Relaxed structures: SnHg3Se4

A uniaxial stress strained SnHg3Se4 along [100]. Positive strain is tensile. The atoms and the rest of the lattice relaxed, so that the only stress is the imposed one.

SnHg3Se4 (I-42m), relaxed in HSE06 (VASP):
{"group": "I-42m", "cell": {"a": 6.332, "c": 12.622}, "sites": [["Hg", "2a", 0, 0, 0], ["Hg", "4d", 0, 0.5, 0.25], ["Se", "8i", 0.2367, 0.2367, 0.869], ["Sn", "2b", 0, 0, 0.5]]}

SnHg3Se4 (I-42m), relaxed in PBEsol (VASP):
{"group": "I-42m", "cell": {"a": 6.282, "c": 12.528}, "sites": [["Hg", "2a", 0, 0, 0], ["Hg", "4d", 0, 0.5, 0.25], ["Se", "8i", 0.2384, 0.2384, 0.8697], ["Sn", "2b", 0, 0, 0.5]]}

SnHg3Se4 (I-42m), -1% uniaxial strain along [100], relaxed in HSE06 (VASP):
{"group": "I222", "cell": {"a": 6.269, "b": 6.363, "c": 12.666}, "sites": [["Hg", "2a", 0, 0, 0], ["Hg", "4j", 0, 0.5, 0.248], ["Se", "8k", 0.2376, 0.2358, 0.869], ["Sn", "2c", 0, 0, 0.5]]}

SnHg3Se4 (I-42m), -1% uniaxial strain along [100], relaxed in PBEsol (VASP):
{"group": "I222", "cell": {"a": 6.219, "b": 6.315, "c": 12.576}, "sites": [["Hg", "2a", 0, 0, 0], ["Hg", "4j", 0, 0.5, 0.2482], ["Se", "8k", 0.2395, 0.2373, 0.8697], ["Sn", "2c", 0, 0, 0.5]]}

SnHg3Se4 (I-42m), -1% uniaxial strain along [100], relaxed in r2SCAN (VASP):
{"group": "I222", "cell": {"a": 6.273, "b": 6.373, "c": 12.662}, "sites": [["Hg", "2a", 0, 0, 0], ["Hg", "4j", 0, 0.5, 0.2469], ["Se", "8k", 0.2397, 0.2362, 0.8695], ["Sn", "2c", 0, 0, 0.5]]}

SnHg3Se4 (I-42m), +1% uniaxial strain along [100], relaxed in HSE06 (VASP):
{"group": "I222", "cell": {"a": 6.301, "b": 6.396, "c": 12.574}, "sites": [["Hg", "2a", 0, 0, 0], ["Hg", "4j", 0, 0.5, 0.248], ["Se", "8k", 0.2376, 0.2359, 0.1311], ["Sn", "2c", 0, 0, 0.5]]}

SnHg3Se4 (I-42m), +1% uniaxial strain along [100], relaxed in PBEsol (VASP):
{"group": "I222", "cell": {"a": 6.247, "b": 6.345, "c": 12.481}, "sites": [["Hg", "2a", 0, 0, 0], ["Hg", "4j", 0, 0.5, 0.2482], ["Se", "8k", 0.2394, 0.2374, 0.1303], ["Sn", "2c", 0, 0, 0.5]]}

SnHg3Se4 (I-42m), +1% uniaxial strain along [100], relaxed in r2SCAN (VASP):
{"group": "I222", "cell": {"a": 6.3, "b": 6.4, "c": 12.572}, "sites": [["Hg", "2a", 0, 0, 0], ["Hg", "4j", 0, 0.5, 0.2468], ["Se", "8k", 0.2396, 0.2362, 0.1305], ["Sn", "2c", 0, 0, 0.5]]}

SnHg3Se4 (I-42m), +2% uniaxial strain along [100], relaxed in HSE06 (VASP):
{"group": "I222", "cell": {"a": 6.27, "b": 6.459, "c": 12.525}, "sites": [["Hg", "2a", 0, 0, 0], ["Hg", "4j", 0, 0.5, 0.2473], ["Se", "8k", 0.238, 0.2354, 0.131], ["Sn", "2c", 0, 0, 0.5]]}

SnHg3Se4 (I-42m), +2% uniaxial strain along [100], relaxed in PBEsol (VASP):
{"group": "I222", "cell": {"a": 6.206, "b": 6.407, "c": 12.444}, "sites": [["Hg", "2a", 0, 0, 0], ["Hg", "4j", 0, 0.5, 0.2449], ["Se", "8k", 0.2413, 0.2357, 0.1303], ["Sn", "2c", 0, 0, 0.5]]}

SnHg3Se4 (I-42m), +2% uniaxial strain along [100], relaxed in r2SCAN (VASP):
{"group": "I222", "cell": {"a": 6.255, "b": 6.463, "c": 12.537}, "sites": [["Hg", "2a", 0, 0, 0], ["Hg", "4j", 0, 0.5, 0.242], ["Se", "8k", 0.2421, 0.234, 0.1306], ["Sn", "2c", 0, 0, 0.5]]}

SnHg3Se4 (I-42m), +2% uniaxial strain along [100], other dimensions held, relaxed in HSE06 (VASP):
{"group": "I222", "cell": {"a": 6.332, "b": 6.459, "c": 12.622}, "sites": [["Hg", "2a", 0, 0, 0], ["Hg", "4j", 0, 0.5, 0.2484], ["Se", "8k", 0.2374, 0.2362, 0.131], ["Sn", "2c", 0, 0, 0.5]]}

SnHg3Se4 (I-42m), +2% uniaxial strain along [100], other dimensions held, relaxed in PBEsol (VASP):
{"group": "I222", "cell": {"a": 6.282, "b": 6.407, "c": 12.528}, "sites": [["Hg", "2a", 0, 0, 0], ["Hg", "4j", 0, 0.5, 0.2487], ["Se", "8k", 0.2391, 0.2377, 0.1303], ["Sn", "2c", 0, 0, 0.5]]}

SnHg3Se4 (I-42m), +2% uniaxial strain along [100], other dimensions held, relaxed in r2SCAN (VASP):
{"group": "I222", "cell": {"a": 6.336, "b": 6.463, "c": 12.618}, "sites": [["Hg", "2a", 0, 0, 0], ["Hg", "4j", 0, 0.5, 0.2475], ["Se", "8k", 0.2393, 0.2368, 0.1304], ["Sn", "2c", 0, 0, 0.5]]}
